Relaxed structures: BiSbSeTe2

In BiSbSeTe2, every Bi atom was replaced by Sc or In. Each began in the structure of BiSbSeTe2, and the atoms and the lattice relaxed within its symmetry.

InSbSeTe2 (R3m), held on the lattice of BiSbSeTe2, relaxed in PBE+D3(BJ) (VASP):
{"group": "R3m", "cell": {"a": 4.244, "c": 29.509}, "sites": [["In", "3a", 0, 0, 0.894], ["Sb", "3a", 0, 0, 0.108], ["Se", "3a", 0, 0, 0.5022], ["Te", "3a", 0, 0, 0.2793], ["Te", "3a", 0, 0, 0.7164]]}
